YCoGe (Pnma)

The starting structure is Materials Project mp-1101785.

Method
VASP relaxed the atoms and the lattice in PBE, with PBE PAW potentials (Co, Ge_d, Y_sv), a 520 eV cutoff, Gaussian smearing of 0.1 eV and 4×6×4 k-points along the computed cell's own vectors. The spins are collinear and spin–orbit coupling is left out, so no moment has an orbital part. An atom's moment is the part within a sphere round it, so the atoms' moments needn't add up to the cell's.

Computing times, on virtual CPUs of a shared server
Method | k-points | Work | Runs | Total CPU time
PBE (VASP) | 4×6×4 | 1 cell of 12 atoms, relaxed | 5 | 6.5 h
A total includes any relaxation, mostly from another method's geometry, and further runs for band edges, spin states, other properties or references, whose cells and meshes can differ.

The PBE formation energy is against the pure elements, each relaxed by the same method, and has no fitted corrections. In a test on known compounds, such values lay typically 0.05 eV per atom from measured enthalpies, and over 0.18 in one case of ten. It doesn't show whether the crystal is stable against other compounds.

Results
Net spin moment of the 12-atom cell: PBE gives 0.00 μB
Formation energy: PBE gives −0.668 eV/atom
Volume: PBE gives 17.54 Å³ per atom

In PBE the state given has no atom with a moment of 0.1 μB or more, and no gap or one of under 0.1 eV. Its spins started with sizes of 2.5 μB on Co. The crystal was first relaxed from a start with parallel spins, and two other patterns of signs were then tried at that geometry. Both ended with much the same moments as the first. An order that wasn't tried may lie lower. The relaxation kept the symmetry of the atoms and their starting spins. Any distortions of under 0.02 Å were then averaged out.

Structure
The crystal is orthorhombic, Pnma (No. 62), with a = 6.906 Å, b = 4.235 Å, c = 7.197 Å. These and the sites are of the conventional cell, and the computed one has 12 atoms.

Element | Site | Position | Spin moment in PBE (μB)
Co | 4c | 0.3465, 1/4, 0.4340 | 0.00
Ge | 4c | 0.2017, 1/4, 0.1017 | 0.00
Y | 4c | 0.0108, 1/4, 0.6967 | 0.00